Relaxed structures from a DFT study of interstitial Cl in Ta3N5 (Cmcm)

They can include metastable forms and reference structures, such as a clean host or a free molecule. Learned potentials proposed many of the starting structures, and made any amorphous part.

A periodic cell (ClN50Ta30, charge -1), relaxed in r2SCAN:
81
Lattice="0 -10.2616 0 0 0 10.2984 -9.6807 -5.1308 0" pbc="T T T"
Ta -7.786 -11.629 0.604
Ta -3.838 -11.622 0.616
Ta -9.672 -6.512 0.621
Ta -5.812 -6.481 0.628
Ta -1.949 -6.507 0.623
N -5.816 -12.206 0.737
N -7.745 -7.12 0.765
N -3.883 -7.118 0.769
N -0.026 -7.131 0.754
N -1.923 -1.999 0.755
N -8.079 -9.777 1.148
N -3.54 -9.77 1.144
N -9.667 -14.923 1.228
N -1.964 -4.658 1.229
N -5.819 -4.616 1.223
Ta -5.832 -13.338 2.572
N -7.762 -12.67 2.574
Cl -5.808 -9.875 2.593
Ta -7.723 -8.263 2.57
Ta -3.919 -8.254 2.569
Ta -0.032 -8.257 2.571
N -1.948 -7.567 2.572
N -5.817 -7.279 2.568
Ta -1.937 -3.12 2.574
N -3.874 -2.395 2.572
N -0.003 -2.441 2.571
N -9.669 -14.924 3.92
N -1.96 -4.66 3.919
N -5.814 -4.617 3.921
N -8.09 -9.78 4
N -3.522 -9.772 4.002
N -5.818 -12.211 4.408
N -7.746 -7.123 4.376
N -3.885 -7.121 4.373
N -0.028 -7.133 4.39
N -1.924 -2.002 4.39
Ta -7.789 -11.63 4.542
Ta -3.842 -11.62 4.534
Ta -9.673 -6.513 4.527
Ta -5.815 -6.48 4.516
Ta -1.952 -6.509 4.527
Ta -7.774 -8.907 5.775
Ta -3.857 -8.909 5.778
Ta -0.011 -8.898 5.763
Ta -1.943 -3.763 5.764
Ta -5.814 -3.749 5.759
N -7.755 -13.418 5.901
N -5.812 -8.303 5.886
N -1.925 -8.28 5.939
N -3.871 -3.152 5.898
N -0.018 -3.152 5.938
N -7.696 -10.752 6.391
N -3.948 -10.752 6.387
N -5.812 -5.599 6.38
N -1.935 -5.614 6.367
N -0.017 -0.485 6.368
N -9.67 -12.96 7.724
N -5.811 -12.981 7.721
Ta -7.728 -12.287 7.721
Ta -3.882 -12.285 7.724
N -7.75 -7.81 7.723
N -3.87 -7.814 7.721
Ta -5.804 -7.142 7.721
Ta -1.919 -7.148 7.724
N -1.953 -2.698 7.723
Ta -0.003 -2.019 7.724
N -7.699 -10.751 9.054
N -3.928 -10.75 9.055
N -5.806 -5.598 9.057
N -1.931 -5.613 9.077
N -0.018 -0.484 9.075
N -7.755 -13.418 9.546
N -1.925 -8.28 9.51
N -3.874 -3.154 9.547
N -0.02 -3.152 9.51
N -5.812 -8.303 9.557
Ta -7.774 -8.905 9.664
Ta -3.859 -8.905 9.661
Ta -0.012 -8.896 9.679
Ta -1.946 -3.762 9.678
Ta -5.817 -3.749 9.685

A periodic cell (ClN50Ta30, charge +1), relaxed in r2SCAN:
81
Lattice="0 -10.2616 0 0 0 10.2984 -9.6807 -5.1308 0" pbc="T T T"
Ta -7.753 -11.613 0.605
Ta -3.898 -11.609 0.612
Ta -5.781 -6.467 0.596
Ta -1.928 -6.471 0.623
Ta -0.03 -1.349 0.628
N -7.739 -7.054 0.734
N -1.968 -1.945 0.74
N -5.829 -12.218 0.77
N -3.868 -7.081 0.758
N -0.003 -7.06 0.788
N -3.891 -9.76 1.226
N -0.023 -9.754 1.218
N -7.716 -9.737 1.198
N -5.818 -4.628 1.217
N -1.925 -4.619 1.233
Ta -7.716 -8.155 2.466
N -0.026 -2.284 2.521
N -7.764 -12.684 2.597
Ta -0.032 -8.252 2.586
Ta -3.885 -8.232 2.568
N -1.956 -7.562 2.582
N -5.806 -7.503 2.555
Ta -5.829 -3.117 2.566
Ta -1.972 -3.068 2.552
N -3.888 -2.426 2.569
Cl -9.108 -9.903 3.605
N -7.287 -9.806 3.882
N -3.884 -9.778 3.924
N -0.009 -9.797 3.917
N -5.84 -4.66 3.92
N -1.922 -4.657 3.921
N -5.792 -12.268 4.4
N -7.776 -7.186 4.383
N -0.049 -7.207 4.437
N -3.903 -7.103 4.398
N -1.947 -1.984 4.388
Ta -3.872 -11.627 4.539
Ta -5.84 -6.509 4.529
Ta -0.015 -1.365 4.522
Ta -7.723 -11.746 4.571
Ta -1.971 -6.531 4.552
Ta -3.892 -8.897 5.766
Ta -0.035 -8.893 5.775
Ta -5.8 -3.774 5.768
Ta -1.951 -3.763 5.791
N -7.74 -13.404 5.89
Ta -7.762 -8.848 5.864
N -5.814 -8.295 5.932
N -1.96 -8.309 5.937
N -3.875 -3.169 5.928
N -0.027 -3.155 5.959
N -7.861 -10.742 6.339
N -3.89 -10.746 6.373
N -9.677 -5.623 6.367
N -5.827 -5.62 6.366
N -1.954 -5.619 6.377
N -5.826 -12.948 7.719
Ta -7.757 -12.253 7.731
Ta -3.885 -12.267 7.733
N -7.744 -7.84 7.706
N -3.87 -7.811 7.731
N 0.001 -7.826 7.712
Ta -5.779 -7.135 7.727
Ta -1.929 -7.138 7.74
N -1.95 -2.677 7.738
Ta -0.025 -1.992 7.734
N -7.745 -10.723 9.061
N -3.894 -10.726 9.071
N -5.792 -5.587 9.056
N -1.937 -5.595 9.079
N -0.008 -0.446 9.054
N -7.756 -13.386 9.544
N -5.809 -8.268 9.533
N -1.937 -8.271 9.548
N -3.886 -3.147 9.541
N -0.002 -3.132 9.545
Ta -7.748 -8.871 9.658
Ta -3.877 -8.873 9.68
Ta -0.01 -8.879 9.681
Ta -5.82 -3.737 9.667
Ta -1.945 -3.74 9.675

A periodic cell (ClN50Ta30, atomic moments summing to 0.7 μB), relaxed in r2SCAN:
81
Lattice="0 -10.2616 0 0 0 10.2984 -9.6807 -5.1308 0" pbc="T T T"
Ta -7.734 -11.627 0.586
Ta -3.882 -11.611 0.618
Ta -5.793 -6.482 0.621
Ta -1.922 -6.482 0.621
Ta -0.013 -1.368 0.646
N -9.675 -12.197 0.78
N -5.814 -12.23 0.764
N -7.738 -7.089 0.768
N -3.868 -7.084 0.763
N -1.961 -1.959 0.753
N -7.575 -9.759 1.17
N -3.878 -9.762 1.233
N -0.014 -9.763 1.219
N -5.824 -4.633 1.223
N -1.939 -4.629 1.237
Ta -7.729 -8.229 2.525
N -0.026 -2.296 2.534
N -7.755 -12.7 2.582
Ta -0.026 -8.25 2.599
Ta -3.885 -8.235 2.576
N -5.802 -7.509 2.567
N -1.951 -7.549 2.587
Ta -5.832 -3.114 2.578
Ta -1.992 -3.099 2.587
N -3.884 -2.406 2.575
Cl -9.292 -10.038 3.276
N -3.858 -9.773 3.934
N -0.015 -9.798 3.912
N -5.836 -4.65 3.922
N -7.06 -9.75 3.998
N -2.236 -4.638 3.967
N -5.805 -12.25 4.393
N -7.768 -7.163 4.383
N -0.047 -7.21 4.444
N -3.903 -7.112 4.407
N -1.949 -1.98 4.399
Ta -7.736 -11.621 4.499
Ta -3.88 -11.62 4.547
Ta -5.834 -6.498 4.536
Ta -1.989 -6.5 4.546
Ta -0.014 -1.367 4.525
Ta -3.879 -8.888 5.775
Ta -0.013 -8.875 5.768
Ta -7.739 -8.85 5.837
Ta -1.974 -3.762 5.782
Ta -5.824 -3.749 5.768
N -7.747 -13.383 5.88
N -1.956 -8.294 5.934
N -0.016 -3.179 5.916
N -3.897 -3.144 5.947
N -5.795 -8.265 5.953
N -7.905 -10.731 6.327
N -3.899 -10.735 6.383
N -9.669 -5.625 6.365
N -5.836 -5.6 6.372
N -1.89 -5.614 6.384
N -5.833 -12.935 7.724
Ta -7.766 -12.256 7.705
Ta -3.884 -12.267 7.737
N -7.74 -7.824 7.712
N -3.863 -7.8 7.744
N -0.002 -7.843 7.714
Ta -5.783 -7.121 7.735
Ta -1.922 -7.136 7.734
N -1.946 -2.678 7.737
Ta -0.012 -1.996 7.72
N -7.766 -10.729 9.045
N -3.894 -10.723 9.079
N -5.792 -5.588 9.071
N -1.937 -5.596 9.082
N -0.001 -0.465 9.058
N -7.755 -13.397 9.532
N -9.676 -8.275 9.549
N -5.801 -8.263 9.53
N -3.883 -3.149 9.536
N -1.931 -8.276 9.551
Ta -7.735 -8.878 9.666
Ta -3.873 -8.869 9.685
Ta -0.008 -8.898 9.686
Ta -5.82 -3.74 9.677
Ta -1.941 -3.739 9.684

A periodic cell (ClN50Ta30, charge -1), relaxed in r2SCAN:
81
Lattice="0 -10.2616 0 0 0 10.2984 -9.6807 -5.1308 0" pbc="T T T"
Ta -7.734 -11.623 0.642
Ta -3.868 -11.643 0.642
Ta -9.673 -6.479 0.62
Ta -5.812 -6.501 0.579
Ta -1.938 -6.492 0.612
N -3.875 -7.105 0.73
N -5.811 -12.24 0.779
N -7.744 -7.102 0.758
N -0.002 -7.087 0.763
N -1.922 -1.962 0.765
N -7.735 -9.767 1.235
N -3.87 -9.778 1.223
N -0.007 -9.762 1.234
N -6.056 -4.638 1.164
N -1.851 -4.63 1.217
N -7.749 -12.659 2.575
Ta -3.878 -8.269 2.601
Ta -7.74 -8.236 2.583
Ta -0.002 -8.227 2.58
N -5.802 -7.595 2.57
N -9.668 -7.513 2.578
N -1.941 -7.543 2.57
Ta -5.815 -3.17 2.598
Ta -1.891 -3.099 2.604
N -3.863 -2.353 2.562
Cl -4.077 -5.119 2.993
N -7.738 -9.768 3.926
N -3.855 -9.808 3.909
N -0.013 -9.76 3.933
N -1.575 -4.596 3.977
N -6.389 -4.569 4.051
N -5.815 -12.238 4.392
N -7.726 -7.093 4.386
N -0.008 -7.09 4.39
N -1.923 -1.956 4.4
Ta -7.742 -11.615 4.546
Ta -3.868 -11.634 4.529
N -3.845 -7.247 4.468
Ta -9.656 -6.479 4.544
Ta -1.922 -6.459 4.502
Ta -5.785 -6.417 4.461
Ta -7.733 -8.861 5.76
Ta -3.872 -8.873 5.784
Ta -0.013 -8.871 5.771
Ta -5.878 -3.742 5.786
Ta -1.922 -3.743 5.787
N -5.809 -8.26 5.895
N -1.925 -8.285 5.927
N -9.652 -8.248 5.939
N -3.879 -3.202 5.887
N -7.792 -13.351 5.969
N -5.666 -5.607 6.343
N -3.885 -10.77 6.369
N -7.743 -10.707 6.38
N -9.656 -5.587 6.384
N -2.018 -5.606 6.359
N -5.821 -12.936 7.73
Ta -3.868 -12.275 7.71
Ta -7.75 -12.244 7.746
N -3.87 -7.862 7.718
N -7.723 -7.787 7.735
N -0.019 -7.787 7.749
Ta -9.651 -7.131 7.73
Ta -5.777 -7.125 7.689
Ta -1.936 -7.131 7.721
N -1.929 -2.683 7.718
N -5.767 -5.6 9.05
N -3.875 -10.752 9.07
N -7.757 -10.717 9.088
N -9.671 -5.589 9.079
N -1.942 -5.598 9.067
N -7.762 -13.39 9.53
N -9.673 -8.272 9.529
N -5.807 -8.278 9.535
N -1.944 -8.281 9.541
N -3.873 -3.168 9.551
Ta -7.745 -8.873 9.689
Ta -3.881 -8.9 9.684
Ta -0.013 -8.867 9.685
Ta -5.834 -3.747 9.677
Ta -1.935 -3.748 9.69

A periodic cell (ClN100Ta60, charge -1), relaxed in r2SCAN:
161
Lattice="5.8084 -5.1308 10.2984 5.8084 -5.1308 -10.2984 13.553 5.1308 0" pbc="T T T"
Ta 15.491 -1.376 -9.674
N 13.556 -1.97 -9.531
N 5.813 -4.655 -9.071
Ta 9.682 -3.103 -7.723
Ta 13.55 -3.115 -7.723
N 11.617 -2.428 -7.723
N 15.49 -2.442 -7.723
N 5.815 -4.655 -6.376
N 13.545 -4.655 -6.376
N 9.683 -4.626 -6.365
N 15.491 0.473 -6.378
N 13.555 -1.97 -5.914
N 17.431 -1.973 -5.914
N 21.305 -1.998 -5.919
N 9.684 -1.949 -5.909
Ta 9.682 -6.492 -5.783
Ta 7.748 -1.369 -5.766
Ta 11.619 -1.356 -5.769
Ta 15.49 -1.376 -5.771
Ta 19.371 -1.38 -5.772
Ta 5.817 -3.77 -4.531
Ta 9.689 -3.765 -4.525
Ta 13.554 -3.767 -4.535
Ta 17.426 -3.766 -4.533
Ta 15.5 1.361 -4.528
N 3.882 -3.175 -4.377
N 7.751 -3.164 -4.389
N 11.623 -3.16 -4.394
N 15.491 -3.169 -4.395
N 19.345 -3.143 -4.368
N 13.564 1.972 -4.39
N 9.689 -5.606 -3.906
N 13.55 -5.613 -3.924
N 7.746 -0.483 -3.927
N 11.627 -0.477 -3.93
N 15.488 -0.494 -3.929
N 19.386 -0.487 -3.927
N 11.627 -7.829 -2.57
Ta 9.689 -7.159 -2.594
Ta 13.564 -7.147 -2.567
N 5.818 -2.698 -2.577
N 9.692 -2.69 -2.58
N 13.557 -2.705 -2.576
N 17.423 -2.719 -2.567
N 21.299 -2.701 -2.571
Ta 3.881 -2.027 -2.553
Ta 7.755 -2.016 -2.58
Ta 11.625 -2.013 -2.584
Ta 15.499 -2.027 -2.577
Ta 19.359 -2.024 -2.57
N 11.615 2.411 -2.58
N 15.491 2.431 -2.576
Ta 13.551 3.107 -2.577
N 9.678 -5.624 -1.224
N 13.555 -5.614 -1.22
N 17.436 -5.608 -1.218
N 21.295 -5.625 -1.218
N 3.882 -0.475 -1.242
N 7.741 -0.482 -1.223
N 11.626 -0.486 -1.224
N 15.559 -0.493 -1.245
N 19.289 -0.489 -1.241
N 9.689 -8.306 -0.771
N 13.559 -8.294 -0.758
N 11.613 -3.163 -0.768
N 15.48 -3.158 -0.755
N 19.371 -3.158 -0.757
N 7.766 -3.141 -0.784
N 9.682 1.961 -0.752
N 13.537 1.987 -0.778
N 3.875 -3.171 -0.733
Ta 11.625 -8.901 -0.618
Ta 5.838 -3.777 -0.629
Ta 9.685 -3.77 -0.621
Ta 13.546 -3.762 -0.618
Ta 21.308 -3.77 -0.62
Ta 17.427 -3.743 -0.606
Ta 7.745 1.364 -0.614
Ta 11.617 1.365 -0.615
Ta 15.466 1.353 -0.628
Ta 9.689 -6.507 0.612
Ta 13.558 -6.499 0.619
Ta 17.428 -6.487 0.623
Ta 3.875 -1.361 0.636
Ta 7.74 -1.378 0.624
Ta 11.609 -1.373 0.618
Ta 15.454 -1.365 0.607
Ta 19.4 -1.363 0.611
Ta 13.563 3.751 0.625
N 17.427 -1.975 0.736
N 21.315 -2.006 0.749
N 11.619 -7.106 0.762
N 15.494 -7.079 0.762
N 5.807 -1.995 0.774
N 9.679 -1.973 0.763
N 13.537 -2.001 0.753
N 15.497 3.134 0.772
N 11.623 3.158 0.765
N 6.16 -4.646 1.148
N 15.15 0.483 1.149
N 9.684 -4.655 1.224
N 13.545 -4.653 1.231
N 21.299 -4.658 1.23
N 17.427 -4.637 1.238
N 3.875 0.505 1.217
N 7.737 0.476 1.228
N 11.613 0.476 1.228
Ta 11.616 -8.25 2.575
N 9.68 -7.571 2.576
N 13.553 -7.564 2.576
Ta 5.781 -3.134 2.575
Ta 9.667 -3.122 2.575
Ta 13.541 -3.118 2.576
Ta 17.422 -3.085 2.576
Ta 21.301 -3.122 2.575
N 7.744 -2.427 2.576
N 11.613 -2.434 2.576
N 15.482 -2.406 2.576
N 19.368 -2.402 2.575
N 3.873 -2.162 2.574
Cl 17.431 0.37 2.588
Ta 11.627 2.013 2.575
Ta 15.517 1.995 2.575
N 13.561 2.701 2.575
N 9.686 -4.654 3.927
N 13.546 -4.653 3.921
N 17.427 -4.638 3.912
N 11.613 0.476 3.923
N 6.17 -4.646 4.005
N 15.139 0.482 4.004
N 11.618 -7.106 4.388
N 5.806 -1.996 4.377
N 9.678 -1.973 4.388
N 13.536 -2.002 4.399
N 17.427 -1.978 4.417
N 21.315 -2.007 4.402
Ta 9.688 -6.506 4.539
Ta 7.739 -1.379 4.528
Ta 11.608 -1.373 4.534
Ta 15.452 -1.365 4.543
Ta 19.399 -1.362 4.54
Ta 5.84 -3.777 5.779
Ta 9.686 -3.77 5.772
Ta 13.548 -3.762 5.769
Ta 17.428 -3.743 5.756
Ta 15.465 1.352 5.778
N 3.876 -3.172 5.884
N 11.613 -3.163 5.92
N 15.481 -3.159 5.907
N 7.768 -3.14 5.937
N 9.678 -5.624 6.375
N 11.626 -0.486 6.375
N 15.562 -0.494 6.396
N 19.286 -0.489 6.391
N 9.692 -2.689 7.732
N 13.557 -2.705 7.727
Ta 11.626 -2.013 7.736
Ta 15.499 -2.028 7.728
N 19.388 -0.487 9.078
N 11.622 -3.16 9.545
Ta 9.688 -3.764 9.675

A periodic cell (ClN100Ta60, charge +1), relaxed in r2SCAN:
161
Lattice="5.8084 -5.1308 10.2984 5.8084 -5.1308 -10.2984 13.553 5.1308 0" pbc="T T T"
Ta 15.487 -1.374 -9.673
N 13.547 -1.977 -9.53
N 5.805 -4.657 -9.067
Ta 9.683 -3.132 -7.724
Ta 13.547 -3.122 -7.719
N 11.612 -2.441 -7.721
N 15.483 -2.437 -7.723
N 5.799 -4.695 -6.376
N 9.682 -4.667 -6.367
N 13.556 -4.658 -6.373
N 15.485 0.474 -6.372
N 9.707 -2.02 -5.883
N 13.554 -1.983 -5.908
N 17.423 -1.984 -5.906
N 21.301 -1.996 -5.904
Ta 9.679 -6.518 -5.764
N 5.767 -2.115 -5.849
Ta 11.63 -1.378 -5.765
Ta 15.493 -1.378 -5.769
Ta 19.361 -1.397 -5.759
Ta 7.779 -1.512 -5.717
Ta 5.784 -3.786 -4.518
Ta 9.712 -3.79 -4.516
Ta 13.562 -3.774 -4.53
Ta 17.431 -3.777 -4.528
Ta 15.473 1.35 -4.526
N 3.852 -3.192 -4.363
N 7.757 -3.167 -4.398
N 11.629 -3.179 -4.374
N 15.492 -3.17 -4.386
N 19.366 -3.196 -4.379
N 13.544 1.964 -4.381
N 7.639 -0.494 -3.952
N 9.695 -5.636 -3.913
N 13.556 -5.625 -3.921
N 11.627 -0.49 -3.931
N 15.479 -0.496 -3.926
N 19.371 -0.52 -3.919
N 11.618 -7.848 -2.567
Ta 9.686 -7.166 -2.564
Ta 13.544 -7.156 -2.572
N 5.809 -2.723 -2.577
N 9.675 -2.697 -2.577
N 13.559 -2.701 -2.576
N 17.433 -2.712 -2.575
N 21.306 -2.723 -2.57
Ta 3.871 -2.028 -2.563
Ta 7.734 -2.011 -2.558
Ta 11.618 -2.017 -2.572
Ta 15.502 -2.026 -2.581
Ta 19.373 -2.039 -2.574
N 11.616 2.439 -2.572
N 15.484 2.43 -2.569
Ta 13.555 3.116 -2.57
N 9.68 -5.622 -1.218
N 13.542 -5.618 -1.228
N 17.424 -5.618 -1.219
N 21.309 -5.618 -1.222
N 3.87 -0.487 -1.219
N 7.743 -0.481 -1.231
N 11.608 -0.466 -1.247
N 15.513 -0.475 -1.242
N 19.37 -0.496 -1.223
N 3.874 -3.163 -0.759
N 7.74 -3.166 -0.768
N 11.617 -3.154 -0.764
N 15.497 -3.157 -0.769
N 19.369 -3.172 -0.753
N 9.669 1.97 -0.756
N 13.55 1.971 -0.757
N 9.688 -8.29 -0.742
N 13.551 -8.282 -0.743
Ta 13.559 -3.759 -0.656
Ta 11.618 -8.901 -0.603
Ta 5.808 -3.778 -0.62
Ta 9.683 -3.766 -0.628
Ta 17.432 -3.763 -0.62
Ta 21.305 -3.765 -0.612
Ta 7.739 1.368 -0.598
Ta 11.612 1.375 -0.626
Ta 15.488 1.374 -0.624
Ta 9.69 -6.496 0.63
Ta 13.555 -6.495 0.61
Ta 17.42 -6.5 0.626
Ta 3.867 -1.38 0.622
Ta 7.725 -1.375 0.61
Ta 11.591 -1.355 0.612
Ta 15.526 -1.352 0.592
Ta 19.375 -1.372 0.617
Ta 13.549 3.754 0.622
N 9.661 -1.967 0.737
N 13.565 -1.937 0.733
N 11.624 -7.091 0.789
N 15.484 -7.105 0.775
N 5.802 -1.982 0.761
N 17.44 -1.976 0.753
N 21.304 -1.973 0.771
N 11.613 3.165 0.765
N 15.487 3.154 0.765
N 5.811 -4.655 1.228
N 21.291 -4.655 1.23
N 9.701 -4.636 1.229
N 13.6 -4.618 1.194
N 17.421 -4.649 1.229
N 3.87 0.473 1.232
N 7.729 0.473 1.226
N 11.596 0.493 1.215
N 15.502 0.484 1.219
Ta 13.595 -3.031 2.459
N 11.594 -2.288 2.523
Ta 11.602 -8.274 2.597
N 9.677 -7.575 2.585
N 13.547 -7.567 2.608
Ta 5.796 -3.123 2.575
Ta 9.659 -3.079 2.55
Ta 17.432 -3.115 2.571
Ta 21.294 -3.125 2.576
N 3.87 -2.443 2.578
N 7.74 -2.428 2.57
N 15.505 -2.381 2.551
N 19.358 -2.441 2.582
Ta 11.612 2.014 2.573
Ta 15.481 2.005 2.577
N 13.551 2.683 2.573
Cl 12.202 -4.795 3.595
N 5.8 -4.659 3.924
N 9.676 -4.667 3.92
N 14.019 -4.699 3.882
N 17.418 -4.657 3.922
N 11.626 0.475 3.922
N 15.463 0.46 3.92
N 13.533 -2.069 4.385
N 5.81 -1.983 4.389
N 9.678 -1.988 4.39
N 17.409 -1.978 4.393
N 21.284 -1.983 4.397
Ta 7.741 -1.377 4.536
Ta 11.607 -1.375 4.517
Ta 15.473 -1.388 4.533
Ta 19.347 -1.377 4.536
Ta 9.653 -6.541 4.554
Ta 5.803 -3.772 5.768
Ta 9.668 -3.771 5.786
Ta 17.425 -3.769 5.765
Ta 15.489 1.349 5.766
Ta 13.551 -3.73 5.869
N 3.873 -3.177 5.916
N 7.741 -3.17 5.916
N 11.593 -3.151 5.95
N 15.491 -3.177 5.929
N 9.674 -5.629 6.379
N 11.61 -0.492 6.376
N 15.48 -0.503 6.372
N 19.357 -0.49 6.375
N 9.668 -2.707 7.736
N 13.552 -2.729 7.712
Ta 11.59 -2.019 7.733
Ta 15.508 -2.016 7.736
N 19.369 -0.483 9.076
N 11.613 -3.164 9.542
Ta 9.677 -3.768 9.69

A periodic cell (ClN100Ta60, atomic moments summing to 0.7 μB), relaxed in r2SCAN:
161
Lattice="5.8084 -5.1308 10.2984 5.8084 -5.1308 -10.2984 13.553 5.1308 0" pbc="T T T"
Ta 15.493 -1.372 -9.676
N 13.553 -1.974 -9.539
N 5.802 -4.654 -9.072
Ta 9.684 -3.132 -7.724
Ta 13.549 -3.118 -7.725
N 11.618 -2.436 -7.725
N 15.487 -2.436 -7.726
N 5.804 -4.69 -6.388
N 9.679 -4.662 -6.376
N 13.552 -4.653 -6.378
N 15.488 0.472 -6.376
N 5.773 -2.108 -5.853
N 9.694 -2.007 -5.901
N 13.553 -1.978 -5.912
N 17.424 -1.981 -5.908
N 21.3 -1.987 -5.911
Ta 9.676 -6.509 -5.763
Ta 7.767 -1.375 -5.796
Ta 11.621 -1.373 -5.766
Ta 15.492 -1.378 -5.77
Ta 19.36 -1.388 -5.757
Ta 5.808 -3.76 -4.533
Ta 9.691 -3.765 -4.53
Ta 13.557 -3.765 -4.532
Ta 17.43 -3.78 -4.531
Ta 15.484 1.355 -4.529
N 3.858 -3.181 -4.373
N 11.623 -3.168 -4.38
N 15.492 -3.172 -4.389
N 19.365 -3.195 -4.384
N 7.756 -3.135 -4.416
N 13.55 1.967 -4.38
N 7.583 -0.484 -3.966
N 9.679 -5.62 -3.922
N 13.555 -5.615 -3.924
N 11.617 -0.488 -3.928
N 15.484 -0.494 -3.928
N 19.373 -0.511 -3.928
N 11.609 -7.841 -2.567
Ta 9.683 -7.152 -2.57
Ta 13.542 -7.155 -2.574
N 5.813 -2.729 -2.581
N 9.676 -2.692 -2.578
N 13.559 -2.7 -2.579
N 17.434 -2.709 -2.579
N 21.304 -2.713 -2.572
Ta 3.879 -2.031 -2.576
Ta 7.733 -2.008 -2.589
Ta 11.618 -2.018 -2.569
Ta 15.501 -2.025 -2.581
Ta 19.371 -2.027 -2.583
N 11.626 2.439 -2.564
N 15.491 2.43 -2.571
Ta 13.561 3.114 -2.567
N 9.682 -5.615 -1.22
N 13.509 -5.62 -1.238
N 17.426 -5.623 -1.229
N 21.314 -5.613 -1.221
N 3.866 -0.492 -1.228
N 7.761 -0.479 -1.242
N 11.621 -0.477 -1.238
N 15.502 -0.482 -1.234
N 19.37 -0.494 -1.224
N 13.555 -8.292 -0.757
N 3.878 -3.169 -0.762
N 7.743 -3.159 -0.777
N 11.622 -3.16 -0.758
N 15.502 -3.155 -0.775
N 19.367 -3.169 -0.758
N 9.68 1.969 -0.758
N 13.557 1.966 -0.757
N 9.684 -8.288 -0.749
Ta 11.616 -8.897 -0.606
Ta 5.813 -3.775 -0.622
Ta 9.683 -3.759 -0.621
Ta 13.569 -3.766 -0.643
Ta 17.433 -3.768 -0.624
Ta 21.302 -3.76 -0.613
Ta 7.747 1.367 -0.612
Ta 11.621 1.363 -0.623
Ta 15.493 1.365 -0.623
Ta 9.692 -6.501 0.621
Ta 13.57 -6.51 0.593
Ta 17.427 -6.504 0.615
Ta 3.871 -1.379 0.614
Ta 7.738 -1.372 0.6
Ta 11.606 -1.373 0.632
Ta 15.508 -1.369 0.61
Ta 19.37 -1.373 0.617
Ta 13.553 3.757 0.621
N 11.627 -7.094 0.775
N 15.495 -7.121 0.758
N 5.807 -1.98 0.756
N 9.666 -1.975 0.75
N 13.563 -1.977 0.766
N 17.436 -1.978 0.755
N 21.302 -1.974 0.766
N 11.618 3.164 0.763
N 15.491 3.155 0.763
N 5.814 -4.653 1.228
N 17.421 -4.654 1.223
N 21.294 -4.652 1.23
N 9.679 -4.643 1.231
N 13.737 -4.642 1.172
N 3.879 0.471 1.223
N 7.734 0.477 1.219
N 11.61 0.487 1.219
N 15.496 0.479 1.221
Ta 13.585 -3.115 2.523
N 11.597 -2.302 2.539
Ta 11.609 -8.268 2.601
N 9.677 -7.56 2.582
N 13.554 -7.581 2.585
Ta 5.795 -3.118 2.572
Ta 9.632 -3.105 2.578
Ta 17.427 -3.118 2.571
Ta 21.294 -3.123 2.575
N 3.871 -2.442 2.574
N 7.736 -2.409 2.567
N 15.506 -2.388 2.561
N 19.359 -2.434 2.579
Ta 11.615 2.012 2.572
Ta 15.482 2.007 2.574
N 13.552 2.683 2.57
Cl 12.015 -4.923 3.282
N 5.799 -4.654 3.923
N 17.439 -4.652 3.924
N 11.623 0.475 3.922
N 15.47 0.466 3.921
N 9.381 -4.644 3.961
N 14.255 -4.637 3.995
N 5.806 -1.976 4.386
N 9.673 -1.985 4.393
N 13.54 -2.048 4.386
N 17.417 -1.974 4.392
N 21.283 -1.998 4.401
Ta 9.637 -6.51 4.535
Ta 7.736 -1.369 4.538
Ta 11.608 -1.384 4.507
Ta 15.48 -1.384 4.529
Ta 19.349 -1.373 4.534
Ta 5.8 -3.767 5.768
Ta 9.649 -3.773 5.773
Ta 17.435 -3.767 5.769
Ta 13.572 -3.733 5.833
Ta 15.488 1.355 5.766
N 3.871 -3.167 5.913
N 7.724 -3.153 5.928
N 11.604 -3.172 5.905
N 15.512 -3.15 5.945
N 9.742 -5.628 6.375
N 11.614 -0.496 6.372
N 15.488 -0.492 6.374
N 19.363 -0.487 6.373
N 9.672 -2.702 7.726
N 13.559 -2.719 7.709
Ta 11.602 -2.027 7.71
Ta 15.511 -2.014 7.736
N 19.371 -0.484 9.074
N 11.62 -3.169 9.529
Ta 9.686 -3.772 9.678
